Computed properties of Cu3Ag (P63/mmc)

Cu3Ag was built from Cu3Al (P63/mmc) by replacing Al by Ag.

Method
The geometry is from r2SCAN (VASP, 500 eV cutoff) under symmetry constraints. Single-point runs followed with the hybrid HSE06 (VASP). Values from the machine-learned potential MACE-MPA-0 follow a separate relaxation.

Computing times, on virtual CPUs of a shared AMD EPYC server
Method | k-points | One run
r2SCAN (VASP) | 9×9×9 | not given
r2SCAN (GPAW) | 9×9×9 | 2.7 min on 8 CPUs
LAK (VASP) | 9×9×9 | not given
MS-PBEl (VASP) | 9×9×9 | not given
HSE06 (VASP) | 8×8×8 | not given
MACE-MPA-0 | n/a | under 1 s on 1 CPU
One run is the wall time to compute the 8-atom cell from scratch, at fixed geometry with those k-points, plus any analysis of its bands, orbitals and charges, which differs between methods. HSE06 (VASP) takes its exact exchange from every second k-point along each axis.

HSE06 tends to make a metal's bands too wide and its moments too large, so a GGA is often nearer to measurement. The density of states is a broadened average over interpolated bands, and can be 20% or more from the value at the Fermi level itself.

Properties
Property | Method and value
Formation energy (eV/atom) | r2SCAN gives 0.095, MACE-MPA-0 gives 0.083
Volume per atom (Å³) | r2SCAN gives 12.99, MACE-MPA-0 gives 13.58
Bulk modulus (GPa) | MACE-MPA-0 gives 115
Density of states at E_F (states/eV per atom) | r2SCAN gives 0.31, HSE06 gives 0.24

It has no band gap in r2SCAN, and the states at the Fermi level are mainly Cu d and Cu p. It has none in HSE06 either.

Experiment
A sample of this composition has been made, with a cell that fits Fm-3m (Klement, 1962).

Stability
At 0 K, MACE-MPA-0 finds no imaginary vibration in a supercell of 64 atoms. In r2SCAN it is unstable against its elements.

Structure
data_Cu3Ag
_symmetry_space_group_name_H-M 'P63/mmc'
_symmetry_Int_Tables_number 194
_cell_length_a 5.297
_cell_length_b 5.297
_cell_length_c 4.277
_cell_angle_alpha 90
_cell_angle_beta 90
_cell_angle_gamma 120
loop_
_atom_site_label
_atom_site_fract_x
_atom_site_fract_y
_atom_site_fract_z
Ag1 0.3333 0.6667 0.25
Cu1 0.3203 0.1602 0.25